Relaxed structures: TbCuGe

Films of TbCuGe with (11-20) faces were cut to different thicknesses. Each has the bulk's composition, and bare surfaces. The in-plane lattice was held at the bulk's, and all atoms relaxed.

TbCuGe (P63mc), spin-polarized, relaxed in PBEsol:
{"group": "P6_3mc", "cell": {"a": 4.202, "c": 7.235}, "sites": [["Cu", "2b", "1/3", "2/3", 0.2255], ["Ge", "2b", "1/3", "2/3", 0.7701], ["Tb", "2a", 0, 0, 0.0005]]}

TbCuGe (P63mc), spin-polarized, relaxed in r2SCAN:
{"group": "P6_3mc", "cell": {"a": 4.221, "c": 7.406}, "sites": [["Cu", "2b", "1/3", "2/3", 0.2286], ["Ge", "2b", "1/3", "2/3", 0.7678], ["Tb", "2a", 0, 0, 0.4997]]}

The (11-20) surface of TbCuGe (P63mc), 4.2 Å film, spin-polarized, relaxed in PBEsol:
12
Lattice="7.2346 0 0 0 7.2783 0 0 0 15.101" pbc="T T F"
Cu 5.608 1.089 6.521
Ge 1.67 1.321 6.468
Ge 5.287 5.958 6.468
Cu 1.99 6.19 6.521
Tb 3.603 3.629 6.711
Tb 7.22 3.65 6.711
Tb 7.22 0.011 8.39
Tb 3.603 7.268 8.39
Ge 5.287 2.318 8.633
Cu 1.99 2.551 8.58
Cu 5.608 4.728 8.58
Ge 1.67 4.96 8.633
